Computed properties of TaAg5 (C2/m)

This crystal was modelled from TaPt5 (C2/m) by replacing Pt by Ag.

Our DFT code relaxed the cell in r2SCAN, with our DFT code's soft PAW datasets, plane waves to 500 eV, Gaussian smearing of 0.1 eV. A copy was also relaxed with PBEsol (our DFT code), the machine-learned potential PET-OMat-S and SOGGA (VASP).

Computing times, on virtual CPUs of a shared AMD EPYC server
Method | k-points | One run
r2SCAN (our DFT code) | 11×11×7 | 2.4 min on 1 CPU
PBEsol (our DFT code) | 11×11×7 | 74 s on 1 CPU
SOGGA (VASP) | 11×11×7 | not given
r2SCAN+rVV10 (our DFT code) | 11×11×7 | 46 s on 2 CPUs
HSE06 (our DFT code) | 9×9×6 | 48 s on 8 CPUs
PET-OMat-S | n/a | under 1 s on 1 CPU
One run is the wall time to compute the 6-atom cell from scratch, at fixed geometry with those k-points, plus any analysis of its bands, orbitals and charges, which differs between methods.

The cell's proportions changed by 109% as it relaxed. SOGGA is a GGA for solids, which keeps the gradient expansion to second order. The density of states is a broadened average over interpolated bands, and can be 20% or more from the value at the Fermi level itself.

Monoclinic, C2/m (No. 12), with a = 9.666 Å, b = 2.802 Å, c = 8.483 Å, β = 116.1°
Ta 2a (0, 0, 0)
Ag 2c (0, 0, 1/2), 4i (0.331, 0, 0.166), 4i (0.665, 0, 0.333)

Property | Method and value
Formation energy (eV/atom) | r2SCAN gives 0.233, PBEsol gives 0.181, PET-OMat-S gives 0.203, SOGGA gives 0.181
Volume per atom (Å³) | r2SCAN gives 17.20, PBEsol gives 16.68, PET-OMat-S gives 17.68, SOGGA gives 16.47
Bulk modulus (GPa) | r2SCAN gives 126, PBEsol gives 141, PET-OMat-S gives 108
Density of states at E_F (states/eV per atom) | r2SCAN gives 0.41, PBEsol gives 0.40, SOGGA gives 0.39
Shear modulus (GPa) | r2SCAN gives 39, PBEsol gives 46, PET-OMat-S gives 30
Debye temperature from elasticity (K) | r2SCAN gives 240, PBEsol gives 257, PET-OMat-S gives 209
Highest phonon at Γ (cm⁻¹) | PBEsol gives 181, PET-OMat-S gives 164

It has no band gap in r2SCAN. It has none in HSE06 either.

At 0 K, PBEsol finds no imaginary vibration at the zone centre. In r2SCAN it is unstable against its elements.